Relaxed structures: Pb4AsSbBr2

In Pb4AsSbBr2, one Br atom in 8 (site 2 of 2) was replaced by S, Te or I. All runs used one cell of 32 atoms, in which the atoms and the lattice relaxed.

Pb4AsSbBr2 (P2/m), relaxed in BEEF-vdW (VASP):
{"group": "P2/m", "cell": {"a": 7.893, "b": 4.558, "c": 8.058, "beta": 109.32}, "sites": [["As", "1e", 0.5, 0.5, 0], ["Br", "1f", 0, 0.5, 0.5], ["Br", "1g", 0.5, 0, 0.5], ["Pb", "2m", 0.2715, 0, 0.7865], ["Pb", "2n", 0.2507, 0.5, 0.2182], ["Sb", "1a", 0, 0, 0]]}

S substituting for Br (site 2 of 2) in Pb4AsSbBr2 (P2/m), 1 in 8, relaxed in r2SCAN (VASP):
{"group": "C2/m", "cell": {"a": 17.978, "b": 8.915, "c": 12.727, "beta": 90.7}, "sites": [["As", "8j", 0.1211, 0.2496, 0.7538], ["Br", "2b", 0, 0.5, 0], ["Br", "4i", 0.25, 0, 0.4992], ["Br", "8j", 0.1278, 0.2496, 0.2525], ["Pb", "4i", 0.0087, 0, 0.7581], ["Pb", "4i", 0.0108, 0.5, 0.7461], ["Pb", "4i", 0.2319, 0.5, 0.7625], ["Pb", "4i", 0.2331, 0, 0.7581], ["Pb", "8j", 0.1163, 0.2472, 0.5214], ["Pb", "8j", 0.1265, 0.2279, 0.9893], ["S", "2a", 0, 0, 0], ["Sb", "2c", 0, 0, 0.5], ["Sb", "2d", 0, 0.5, 0.5], ["Sb", "4i", 0.2434, 0.5, 0.003]]}

S substituting for Br (site 2 of 2) in Pb4AsSbBr2 (P2/m), 1 in 8, relaxed in PBEsol (VASP):
{"group": "C2/m", "cell": {"a": 17.673, "b": 8.82, "c": 12.536, "beta": 90.11}, "sites": [["As", "8j", 0.1216, 0.25, 0.247], ["Br", "2b", 0, 0.5, 0], ["Br", "4i", 0.2498, 0.5, 0.4985], ["Br", "8j", 0.1274, 0.2495, 0.7474], ["Pb", "4i", 0.0085, 0, 0.2419], ["Pb", "4i", 0.0101, 0.5, 0.2528], ["Pb", "4i", 0.2334, 0.5, 0.2386], ["Pb", "4i", 0.2336, 0, 0.2433], ["Pb", "8j", 0.1174, 0.2476, 0.4814], ["Pb", "8j", 0.1261, 0.227, 0.0096], ["S", "2a", 0, 0, 0], ["Sb", "2c", 0, 0, 0.5], ["Sb", "2d", 0, 0.5, 0.5], ["Sb", "4i", 0.2417, 0.5, 0.9964]]}

S substituting for Br (site 2 of 2) in Pb4AsSbBr2 (P2/m), 1 in 8, relaxed in BEEF-vdW (VASP):
{"group": "C2/m", "cell": {"a": 18.272, "b": 9.08, "c": 12.943, "beta": 90.53}, "sites": [["As", "8j", 0.1214, 0.2499, 0.7533], ["Br", "2b", 0, 0.5, 0], ["Br", "4i", 0.2499, 0.5, 0.5009], ["Br", "8j", 0.1274, 0.2493, 0.2519], ["Pb", "4i", 0.0091, 0, 0.7579], ["Pb", "4i", 0.0112, 0.5, 0.746], ["Pb", "4i", 0.2322, 0.5, 0.7628], ["Pb", "4i", 0.2327, 0, 0.7587], ["Pb", "8j", 0.1161, 0.2472, 0.521], ["Pb", "8j", 0.1265, 0.2261, 0.9893], ["S", "2a", 0, 0, 0], ["Sb", "2c", 0, 0, 0.5], ["Sb", "2d", 0, 0.5, 0.5], ["Sb", "4i", 0.2427, 0.5, 0.0032]]}

Te substituting for Br (site 2 of 2) in Pb4AsSbBr2 (P2/m), 1 in 8, relaxed in r2SCAN (VASP):
{"group": "C2/m", "cell": {"a": 18.22, "b": 8.917, "c": 12.812, "beta": 91.39}, "sites": [["As", "8j", 0.1248, 0.2505, 0.7495], ["Br", "2b", 0, 0.5, 0], ["Br", "4i", 0.25, 0.5, 0.4999], ["Br", "8j", 0.1251, 0.2518, 0.2507], ["Pb", "4i", 0.0141, 0, 0.7479], ["Pb", "4i", 0.0145, 0.5, 0.7439], ["Pb", "4i", 0.2357, 0, 0.7586], ["Pb", "4i", 0.2359, 0.5, 0.7592], ["Pb", "8j", 0.1167, 0.2484, 0.5172], ["Pb", "8j", 0.1307, 0.2423, 0.9836], ["Sb", "2c", 0, 0, 0.5], ["Sb", "2d", 0, 0.5, 0.5], ["Sb", "4i", 0.2491, 0.5, 0.0005], ["Te", "2a", 0, 0, 0]]}

Te substituting for Br (site 2 of 2) in Pb4AsSbBr2 (P2/m), 1 in 8, relaxed in PBEsol (VASP):
{"group": "C2/m", "cell": {"a": 17.895, "b": 8.833, "c": 12.614, "beta": 90.68}, "sites": [["As", "8j", 0.1253, 0.2507, 0.7487], ["Br", "2b", 0, 0.5, 0], ["Br", "4i", 0.2499, 0.5, 0.5005], ["Br", "8j", 0.1246, 0.2514, 0.2508], ["Pb", "4i", 0.014, 0.5, 0.7446], ["Pb", "4i", 0.0146, 0, 0.7478], ["Pb", "4i", 0.237, 0, 0.7574], ["Pb", "4i", 0.2375, 0.5, 0.7581], ["Pb", "8j", 0.1181, 0.249, 0.5145], ["Pb", "8j", 0.1301, 0.2439, 0.9839], ["Sb", "2c", 0, 0, 0.5], ["Sb", "2d", 0, 0.5, 0.5], ["Sb", "4i", 0.2489, 0.5, 0.0006], ["Te", "2a", 0, 0, 0]]}

Te substituting for Br (site 2 of 2) in Pb4AsSbBr2 (P2/m), 1 in 8, relaxed in BEEF-vdW (VASP):
{"group": "C2/m", "cell": {"a": 18.514, "b": 9.085, "c": 13.03, "beta": 91.21}, "sites": [["As", "8j", 0.1246, 0.2509, 0.7494], ["Br", "2b", 0, 0.5, 0], ["Br", "4i", 0.2499, 0.5, 0.5], ["Br", "8j", 0.1253, 0.2514, 0.2509], ["Pb", "4i", 0.0142, 0, 0.748], ["Pb", "4i", 0.0144, 0.5, 0.7436], ["Pb", "4i", 0.235, 0, 0.7593], ["Pb", "4i", 0.2358, 0.5, 0.7595], ["Pb", "8j", 0.1164, 0.2484, 0.5171], ["Pb", "8j", 0.1307, 0.2414, 0.9839], ["Sb", "2c", 0, 0, 0.5], ["Sb", "2d", 0, 0.5, 0.5], ["Sb", "4i", 0.2488, 0.5, 0.0005], ["Te", "2a", 0, 0, 0]]}

I substituting for Br (site 2 of 2) in Pb4AsSbBr2 (P2/m), 1 in 8, relaxed in r2SCAN (VASP):
{"group": "C2/m", "cell": {"a": 18.243, "b": 8.973, "c": 12.844, "beta": 91.64}, "sites": [["As", "8j", 0.1268, 0.2511, 0.7481], ["Br", "2b", 0, 0.5, 0], ["Br", "4i", 0.2499, 0.5, 0.4991], ["Br", "8j", 0.1238, 0.2514, 0.2494], ["I", "2a", 0, 0, 0], ["Pb", "4i", 0.0158, 0.5, 0.7418], ["Pb", "4i", 0.0174, 0, 0.7393], ["Pb", "4i", 0.2366, 0, 0.7584], ["Pb", "4i", 0.238, 0.5, 0.7557], ["Pb", "8j", 0.1175, 0.2503, 0.5149], ["Pb", "8j", 0.1344, 0.258, 0.981], ["Sb", "2c", 0, 0, 0.5], ["Sb", "2d", 0, 0.5, 0.5], ["Sb", "4i", 0.2454, 0, 0.0016]]}

I substituting for Br (site 2 of 2) in Pb4AsSbBr2 (P2/m), 1 in 8, relaxed in PBEsol (VASP):
{"group": "C2/m", "cell": {"a": 17.89, "b": 8.88, "c": 12.657, "beta": 90.89}, "sites": [["As", "8j", 0.1267, 0.251, 0.7481], ["Br", "2b", 0, 0.5, 0], ["Br", "4i", 0.2499, 0.5, 0.4988], ["Br", "8j", 0.1234, 0.2512, 0.2489], ["I", "2a", 0, 0, 0], ["Pb", "4i", 0.0146, 0.5, 0.7428], ["Pb", "4i", 0.0161, 0, 0.7404], ["Pb", "4i", 0.2377, 0, 0.7577], ["Pb", "4i", 0.2388, 0.5, 0.7544], ["Pb", "8j", 0.1186, 0.2502, 0.5135], ["Pb", "8j", 0.1333, 0.2591, 0.9826], ["Sb", "2c", 0, 0, 0.5], ["Sb", "2d", 0, 0.5, 0.5], ["Sb", "4i", 0.2447, 0, 0.002]]}

I substituting for Br (site 2 of 2) in Pb4AsSbBr2 (P2/m), 1 in 8, relaxed in BEEF-vdW (VASP):
{"group": "C2/m", "cell": {"a": 18.556, "b": 9.128, "c": 13.066, "beta": 91.56}, "sites": [["As", "8j", 0.1265, 0.2512, 0.7483], ["Br", "2b", 0, 0.5, 0], ["Br", "4i", 0.25, 0.5, 0.4992], ["Br", "8j", 0.1241, 0.2513, 0.2496], ["I", "2a", 0, 0, 0], ["Pb", "4i", 0.0156, 0.5, 0.7415], ["Pb", "4i", 0.0173, 0, 0.7391], ["Pb", "4i", 0.2362, 0, 0.7588], ["Pb", "4i", 0.2376, 0.5, 0.7561], ["Pb", "8j", 0.1172, 0.2503, 0.515], ["Pb", "8j", 0.1346, 0.2582, 0.9812], ["Sb", "2c", 0, 0, 0.5], ["Sb", "2d", 0, 0.5, 0.5], ["Sb", "4i", 0.2453, 0, 0.0016]]}
